Hf2Zr3NbN6 (P-62m)

This crystal was modelled from Hf2Zr3MoN6 (P-62m; itself made from HfN by substitution) by replacing Mo by Nb.

How was it computed?
r2SCAN: meta-GGA DFT (our DFT code), gave the structure
PBEsol: plane-wave DFT (our DFT code), relaxed for itself

Computing times, on virtual CPUs of a shared AMD EPYC server
Method | k-points | One run
r2SCAN (our DFT code) | 7×7×6 | 49 s on 1 CPU
PBEsol (our DFT code) | 7×7×6 | 49 s on 1 CPU
SCAN (VASP) | 7×7×6 | not given
TM (VASP) | 7×7×6 | not given
One run is the wall time to compute the 12-atom cell from scratch, at fixed geometry with those k-points, plus any analysis of its bands, orbitals and charges, which differs between methods.

The resistivity is only the part that phonons cause in a perfect, ordered crystal, by the Boltzmann equation with harmonic phonons and no thermal expansion. In tests, half of 74 compounds measured 1.1 to 2 times r2SCAN's value, or 1.2 to 2.1 times PBEsol's, in part from their defects. A quarter measured more, carbides often several times as much, and a few about a third less than was computed. Spin-orbit coupling is left out, and can matter with Hf: in tests with Ta, W, Re, Ir and Pt, leaving it out put the resistivity 4 to 36% low. The mean over directions is the inverse of the mean conductivity, and is near a polycrystal's value.

Where are the atoms?
data_Hf2Zr3NbN6
_symmetry_space_group_name_H-M 'P-62m'
_symmetry_Int_Tables_number 189
_cell_length_a 5.436
_cell_length_b 5.436
_cell_length_c 5.465
_cell_angle_alpha 90
_cell_angle_beta 90
_cell_angle_gamma 120
loop_
_atom_site_label
_atom_site_fract_x
_atom_site_fract_y
_atom_site_fract_z
N1 0 0.3326 0.2454
Zr1 0 0.668 0.5
Nb1 0 0 0
Hf1 0.3333 0.6667 0

What is known of its stability?
At 0 K, r2SCAN finds no imaginary vibration in a supercell of 96 atoms.

What does the calculation predict?
Formation energy (eV/atom): r2SCAN gives −1.777, PBEsol gives −1.770
Volume per atom (Å³): r2SCAN gives 11.65, PBEsol gives 11.42
Resistivity from phonons at 300 K (mean over directions), in μΩ cm: r2SCAN gives 24.1, PBEsol gives 17.9
Bulk modulus (GPa): PBEsol gives 280

It has no band gap in r2SCAN.